Trigonal Be2BO3H from first principles

Be2BO3H was modelled from Be2BO3F (R-3c) by replacing F by H.

r2SCAN: meta-GGA DFT (VASP), gave the structure
HSE06: hybrid DFT (VASP), at the r2SCAN geometry
PBEsol: plane-wave DFT (VASP), relaxed for itself

Computing times, on virtual CPUs of a shared Intel Xeon server
Method | k-points | One run
r2SCAN (VASP) | 7×7×7 | 4.3 min on 2 CPUs
PBEsol (VASP) | 7×7×7 | 2.9 min on 1 CPU
mBEEF (VASP) | 7×7×7 | 5.7 min on 2 CPUs
DD-PBE0 (VASP) | 4×4×4 | 2.9 min on 16 CPUs
HSE06 (VASP) | 4×4×4 | 4.7 min on 16 CPUs
One run is the wall time to compute the 14-atom cell from scratch, at fixed geometry with those k-points, plus any analysis of its bands, orbitals and charges, which differs between methods. One run of DD-PBE0 (VASP) leaves out the run for its permittivity. Semilocal runs correct the energies, forces and stresses of HSE06 (VASP) for a coarse k-mesh, and a single run's time leaves them out.

The HSE06 k-mesh is coarse, which can put its gap about 0.05 eV off.

The crystal is trigonal (R-3c). Its primitive cell in POSCAR format:
Be2BO3H
1.0
-4.4446 0 0
2.2223 -3.8491 0
2.2223 1.283 7.8054
Be B O H
4 2 6 2
Direct
0.1241 0.5621 0.6862
0.8759 0.4379 0.3138
0.8759 0.9379 0.8138
0.1241 0.0621 0.1862
0.5 0.75 0.25
0.5 0.25 0.75
0.1913 0.75 0.25
0.8087 0.25 0.75
0.5 0.4413 0.25
0.5 0.5587 0.75
0.8087 0.0587 0.25
0.1913 0.9413 0.75
0 0.5 0.5
0 0 0

At 0 K, PBEsol finds no imaginary vibration at the zone centre, though the machine-learned potential SevenNet-l3i5 finds it unstable, with imaginary vibration in a supercell of 56 atoms (down to 45i cm⁻¹).

Property | Method and value
Band gap (eV) | r2SCAN gives 6.70, HSE06 gives 7.73, PBEsol gives 6.02
Formation energy (eV/atom) | r2SCAN gives −2.283, PBEsol gives −2.155
Volume per atom (Å³) | r2SCAN gives 9.54, PBEsol gives 9.60
Mean static permittivity | PBEsol gives 4.5

In r2SCAN the gap is nearly direct; the valence edge is mainly O p and H s; the conduction edge is mainly O s, Be p and O p. The hybrid DD-PBE0 in the program VASP disagrees on the band gap, giving 9.68 eV.